Cubic KAlZr2O6 from first principles

KAlZr2O6 was built from KLaZr2O6 (Cm; itself made from BaTiO3 by substitution) by replacing La by Al, then relaxing it anew from a structure of space group Fm-3m.

VASP relaxed the cell in r2SCAN, with PBE PAW potentials (O, Al, K_sv, Zr_sv), a 520 eV cutoff, Gaussian smearing of 0.1 eV. A copy was also relaxed with the machine-learned potential MACE-MPA-0.

Computing times, on virtual CPUs of a shared Intel Xeon server
Method | k-points | One run
r2SCAN (VASP) | 7×7×7 | not given
r2SCAN (GPAW) | 7×7×7 | 8.1 min on 8 CPUs
TPSS (VASP) | 7×7×7 | not given
MACE-MPA-0 | n/a | under 1 s on 1 CPU
One run is the wall time to compute the 10-atom cell from scratch, at fixed geometry with those k-points, plus any analysis of its bands, orbitals and charges, which differs between methods.

A machine-learned potential finds that this structure, once disturbed, distorts and gains at least 689 meV per atom. The density of states is a broadened average over interpolated bands, and can be 20% or more from the value at the Fermi level itself.

The crystal is cubic, Fm-3m (No. 225), with a = 8.246 Å. Its sites are O 24d (0, 1/4, 1/4); K 4b (0, 0, 1/2); Zr 8c (1/4, 1/4, 1/4); Al 4a (0, 0, 0).

Formation energy (eV/atom): r2SCAN gives −2.449, MACE-MPA-0 gives −2.351
Volume per atom (Å³): r2SCAN gives 14.02, MACE-MPA-0 gives 14.68
Bulk modulus (GPa): MACE-MPA-0 gives 138
Density of states at E_F (states/eV per atom): r2SCAN gives 0.44

It has no band gap in r2SCAN, and the states at the Fermi level are mainly O p.

At 0 K, MACE-MPA-0 finds it unstable, with imaginary vibration at the zone centre (down to 253i cm⁻¹). In r2SCAN another structure, of space group Amm2, lies 641 meV/atom lower.